Relaxed structures: HfPdCu

Biaxial strain was applied to HfPdCu in the (110) plane. Positive strain is tensile. The atoms and the rest of the lattice relaxed, so that the only stress is the imposed one.

HfPdCu (I4mm), relaxed in PBEsol:
{"group": "I4mm", "cell": {"a": 3.36, "c": 8.302}, "sites": [["Cu", "2a", 0, 0, 0.3323], ["Hf", "2a", 0, 0, 0.9996], ["Pd", "2a", 0, 0, 0.667]]}

HfPdCu (I4mm), relaxed in r2SCAN+D3(BJ)-ATM:
{"group": "I4mm", "cell": {"a": 3.369, "c": 8.338}, "sites": [["Cu", "2a", 0, 0, 0.3325], ["Hf", "2a", 0, 0, 0.9994], ["Pd", "2a", 0, 0, 0.6669]]}

HfPdCu (I4mm), relaxed in HISS:
{"group": "I4mm", "cell": {"a": 3.388, "c": 8.371}, "sites": [["Cu", "2a", 0, 0, 0.3322], ["Hf", "2a", 0, 0, 0.0006], ["Pd", "2a", 0, 0, 0.6661]]}

HfPdCu (I4mm), relaxed in HSE06:
{"group": "I4mm", "cell": {"a": 3.397, "c": 8.372}, "sites": [["Cu", "2a", 0, 0, 0.3322], ["Hf", "2a", 0, 0, 0.0007], ["Pd", "2a", 0, 0, 0.666]]}

HfPdCu (I4mm), -0.5% biaxial strain in the (110) plane, relaxed in r2SCAN:
{"group": "Fmm2", "cell": {"a": 4.754, "b": 4.792, "c": 8.317}, "sites": [["Cu", "4a", 0, 0, 0.3326], ["Hf", "4a", 0, 0, 0.9994], ["Pd", "4a", 0, 0, 0.6669]]}

HfPdCu (I4mm), -0.5% biaxial strain in the (110) plane, relaxed in PBEsol:
{"group": "Fmm2", "cell": {"a": 4.728, "b": 4.766, "c": 8.261}, "sites": [["Cu", "4a", 0, 0, 0.3323], ["Hf", "4a", 0, 0, 0.9995], ["Pd", "4a", 0, 0, 0.667]]}

HfPdCu (I4mm), -0.5% biaxial strain in the (110) plane, relaxed in r2SCAN+D3(BJ)-ATM:
{"group": "Fmm2", "cell": {"a": 4.74, "b": 4.778, "c": 8.297}, "sites": [["Cu", "4a", 0, 0, 0.3325], ["Hf", "4a", 0, 0, 0.9994], ["Pd", "4a", 0, 0, 0.667]]}

HfPdCu (I4mm), -0.5% biaxial strain in the (110) plane, relaxed in HISS:
{"group": "Fmm2", "cell": {"a": 4.768, "b": 4.805, "c": 8.33}, "sites": [["Cu", "4a", 0, 0, 0.3321], ["Hf", "4a", 0, 0, 0.0005], ["Pd", "4a", 0, 0, 0.6662]]}

HfPdCu (I4mm), -0.5% biaxial strain in the (110) plane, relaxed in HSE06:
{"group": "Fmm2", "cell": {"a": 4.78, "b": 4.817, "c": 8.33}, "sites": [["Cu", "4a", 0, 0, 0.3322], ["Hf", "4a", 0, 0, 0.0006], ["Pd", "4a", 0, 0, 0.6661]]}

HfPdCu (I4mm), -1% biaxial strain in the (110) plane, relaxed in r2SCAN:
{"group": "Fmm2", "cell": {"a": 4.73, "b": 4.807, "c": 8.276}, "sites": [["Cu", "4a", 0, 0, 0.3325], ["Hf", "4a", 0, 0, 0.9994], ["Pd", "4a", 0, 0, 0.667]]}

HfPdCu (I4mm), -1% biaxial strain in the (110) plane, relaxed in PBEsol:
{"group": "Fmm2", "cell": {"a": 4.705, "b": 4.78, "c": 8.219}, "sites": [["Cu", "4a", 0, 0, 0.3323], ["Hf", "4a", 0, 0, 0.9995], ["Pd", "4a", 0, 0, 0.6671]]}

HfPdCu (I4mm), -1% biaxial strain in the (110) plane, relaxed in r2SCAN+D3(BJ)-ATM:
{"group": "Fmm2", "cell": {"a": 4.717, "b": 4.793, "c": 8.255}, "sites": [["Cu", "4a", 0, 0, 0.3325], ["Hf", "4a", 0, 0, 0.9993], ["Pd", "4a", 0, 0, 0.6671]]}

HfPdCu (I4mm), -1% biaxial strain in the (110) plane, relaxed in HISS:
{"group": "Fmm2", "cell": {"a": 4.744, "b": 4.817, "c": 8.288}, "sites": [["Cu", "4a", 0, 0, 0.3321], ["Hf", "4a", 0, 0, 0.0004], ["Pd", "4a", 0, 0, 0.6664]]}

HfPdCu (I4mm), -1% biaxial strain in the (110) plane, relaxed in HSE06:
{"group": "Fmm2", "cell": {"a": 4.756, "b": 4.831, "c": 8.288}, "sites": [["Cu", "4a", 0, 0, 0.3321], ["Hf", "4a", 0, 0, 0.0005], ["Pd", "4a", 0, 0, 0.6662]]}

HfPdCu (I4mm), -1.5% biaxial strain in the (110) plane, relaxed in r2SCAN:
{"group": "Fmm2", "cell": {"a": 4.706, "b": 4.821, "c": 8.234}, "sites": [["Cu", "4a", 0, 0, 0.3325], ["Hf", "4a", 0, 0, 0.9994], ["Pd", "4a", 0, 0, 0.667]]}

HfPdCu (I4mm), -1.5% biaxial strain in the (110) plane, relaxed in PBEsol:
{"group": "Fmm2", "cell": {"a": 4.681, "b": 4.795, "c": 8.178}, "sites": [["Cu", "4a", 0, 0, 0.3323], ["Hf", "4a", 0, 0, 0.9995], ["Pd", "4a", 0, 0, 0.6671]]}

HfPdCu (I4mm), -1.5% biaxial strain in the (110) plane, relaxed in r2SCAN+D3(BJ)-ATM:
{"group": "Fmm2", "cell": {"a": 4.693, "b": 4.807, "c": 8.213}, "sites": [["Cu", "4a", 0, 0, 0.3324], ["Hf", "4a", 0, 0, 0.9993], ["Pd", "4a", 0, 0, 0.6672]]}

HfPdCu (I4mm), -1.5% biaxial strain in the (110) plane, relaxed in HISS:
{"group": "Fmm2", "cell": {"a": 4.72, "b": 4.83, "c": 8.246}, "sites": [["Cu", "4a", 0, 0, 0.332], ["Hf", "4a", 0, 0, 0.0003], ["Pd", "4a", 0, 0, 0.6665]]}

HfPdCu (I4mm), -1.5% biaxial strain in the (110) plane, relaxed in HSE06:
{"group": "Fmm2", "cell": {"a": 4.732, "b": 4.844, "c": 8.246}, "sites": [["Cu", "4a", 0, 0, 0.3321], ["Hf", "4a", 0, 0, 0.0004], ["Pd", "4a", 0, 0, 0.6663]]}

HfPdCu (I4mm), -1.5% biaxial strain in the (110) plane, other dimensions held, relaxed in r2SCAN:
{"group": "Fmm2", "cell": {"a": 4.706, "b": 4.778, "c": 8.234}, "sites": [["Cu", "4a", 0, 0, 0.3323], ["Hf", "4a", 0, 0, 0.9992], ["Pd", "4a", 0, 0, 0.6673]]}

HfPdCu (I4mm), -1.5% biaxial strain in the (110) plane, other dimensions held, relaxed in PBEsol:
{"group": "Fmm2", "cell": {"a": 4.681, "b": 4.752, "c": 8.178}, "sites": [["Cu", "4a", 0, 0, 0.3321], ["Hf", "4a", 0, 0, 0.9994], ["Pd", "4a", 0, 0, 0.6674]]}

HfPdCu (I4mm), -1.5% biaxial strain in the (110) plane, other dimensions held, relaxed in r2SCAN+D3(BJ)-ATM:
{"group": "Fmm2", "cell": {"a": 4.693, "b": 4.764, "c": 8.213}, "sites": [["Cu", "4a", 0, 0, 0.3323], ["Hf", "4a", 0, 0, 0.9992], ["Pd", "4a", 0, 0, 0.6674]]}

HfPdCu (I4mm), -1.5% biaxial strain in the (110) plane, other dimensions held, relaxed in HISS:
{"group": "Fmm2", "cell": {"a": 4.72, "b": 4.792, "c": 8.246}, "sites": [["Cu", "4a", 0, 0, 0.3319], ["Hf", "4a", 0, 0, 0.0002], ["Pd", "4a", 0, 0, 0.6668]]}

HfPdCu (I4mm), -1.5% biaxial strain in the (110) plane, other dimensions held, relaxed in HSE06:
{"group": "Fmm2", "cell": {"a": 4.732, "b": 4.804, "c": 8.246}, "sites": [["Cu", "4a", 0, 0, 0.332], ["Hf", "4a", 0, 0, 0.0003], ["Pd", "4a", 0, 0, 0.6666]]}
